Computed properties of Li2TaSbN4 (C2/m)

This crystal was derived from Li2TaNbN4 (C2/m; itself made from NaTaN2 by substitution) by replacing Nb by Sb.

VASP relaxed the cell in LDA, with PBE PAW potentials (Li_sv, N, Sb, Ta_pv), a 520 eV cutoff, Gaussian smearing of 0.1 eV. That geometry also served for the hybrid HSE06@PBE (GPAW). A copy was also relaxed with the machine-learned potential MACE-MPA-0.

Computing times, on virtual CPUs of a shared server
Method | k-points | One run
LDA (VASP) | 13×13×7 | not given
HSE06@PBE (GPAW) | 7×7×4 | 15 min on 8 CPUs
MACE-MPA-0 | n/a | under 1 s on 1 CPU
One run is the wall time to compute the 8-atom cell from scratch, at fixed geometry with those k-points, plus any analysis of its bands, orbitals and charges, which differs between methods.

The HSE06@PBE k-mesh misses a band edge, which was reached by a step of 0.09 eV along the LDA bands. In LDA, the conduction edge lies off the points of symmetry and was only roughly located, which at times puts the electron mass 10% or more off.

The crystal is monoclinic (C2/m). Its primitive cell in POSCAR format:
Li2TaSbN4
1.0
5.0969 -1.5354 -0.0533
5.0969 1.5354 -0.0533
-0.8111 0 5.3576
Li N Sb Ta
2 4 1 1
Direct
0.7451 0.7451 0.2605
0.2549 0.2549 0.7395
0.1111 0.1111 0.3769
0.3891 0.3891 0.1317
0.6109 0.6109 0.8683
0.8889 0.8889 0.6231
0 0 0
0.5 0.5 0.5

Li has 6 N at 2.21 to 2.34 Å; Ta has 6 N at 2.08 to 2.13 Å; Sb has 6 N at 2.10 to 2.17 Å.

At 0 K, MACE-MPA-0 finds it unstable, with imaginary vibration at the zone centre (down to 116i cm⁻¹).

Property | Method and value
Band gap (eV) | LDA gives 0.62, HSE06@PBE gives 1.78
Formation energy (eV/atom) | LDA gives −0.706, MACE-MPA-0 gives −0.474
Volume per atom (Å³) | LDA gives 10.47, MACE-MPA-0 gives 11.27
Bulk modulus (GPa) | MACE-MPA-0 gives 110
Harmonic-mean electron mass (m_e) | LDA gives 0.770

In LDA the gap is indirect; the valence edge is mainly N p; the conduction edge is mainly N p, Ta d and Sb s.